Monoclinic KLa2VO6 from first principles

The starting structure is that of KLa2NbO6 (C2/m), with Nb replaced by V.

VASP relaxed the atoms and the lattice in PBE+U, with PBE PAW potentials (O, K_sv, V_pv, La), a 520 eV cutoff, Gaussian smearing of 0.05 eV, U = 3.25 eV on V d and 5×5×3 k-points along the computed cell's own vectors. r2SCAN was run once at that geometry, with no U, from the same starting spins. The spins are collinear and spin–orbit coupling is left out, so no moment has an orbital part. An atom's moment is the part within a sphere round it, so the atoms' moments needn't add up to the cell's.

Computing times, on virtual CPUs of a shared Intel Xeon server
Method | k-points | Work | Runs | Total CPU time
PBE+U (VASP) | 5×5×3 | 1 cell of 20 atoms, relaxed | 3 | 2.4 h
r2SCAN (VASP) | 5×5×3 | 1 cell of 20 atoms, fixed geometry | 1 | 2.1 h
A total includes any relaxation, mostly from another method's geometry, and further runs for band edges, spin states, other properties or references, whose cells and meshes can differ.

The PBE+U formation energy is against the pure elements, each relaxed by the same method but with no U on V. It includes the fitted corrections of Wang et al. (2021) that the Materials Project uses: −0.687 eV for each O and −1.700 eV for each V. In a test on known compounds, such values lay typically 0.05 eV per atom from measured enthalpies, and over 0.18 in one case of ten. It doesn't show whether the crystal is stable against other compounds.

The crystal is monoclinic, C2/m (No. 12), with a = 12.671 Å, b = 5.728 Å, c = 8.838 Å, β = 105.7°. These and the sites are of the conventional cell, and the computed one has 20 atoms.

Element | Site | Position | Spin moment in PBE+U (μB) | Spin moment in r2SCAN (μB)
O | 8j | 0.4460, 0.2238, 0.2925 | 0.00 | 0.00
O | 4g | 0, 0.2531, 0 | 0.00 | 0.00
O | 8j | 0.2381, 0.2260, 0.1738 | 0.00 | 0.00
O | 4i | 0.3250, 0, 0.4803 | 0.00 | 0.00
K | 4i | 0.1197, 0, 0.4894 | 0.00 | 0.00
V | 4i | 0.3406, 0, 0.2929 | 0.00 | 0.00
La | 4i | 0.8662, 0, 0.0697 | 0.00 | 0.00
La | 4i | 0.5864, 0, 0.2086 | 0.00 | 0.00

Net spin moment of the 20-atom cell: PBE+U gives 0.00 μB, r2SCAN gives 0.00 μB
Formation energy: PBE+U gives −3.195 eV/atom
Volume: PBE+U gives 15.44 Å³ per atom

In PBE+U the state given has no atom with a moment of 0.1 μB or more, and a gap at the computed k-points. Its spins started with sizes of 3 μB on V. The crystal was first relaxed from a start with parallel spins, and one other pattern of signs was then tried at that geometry. That ended with much the same moments as the first. An order that wasn't tried may lie lower. The relaxation kept the symmetry of the atoms and their starting spins. Any distortions of under 0.02 Å were then averaged out.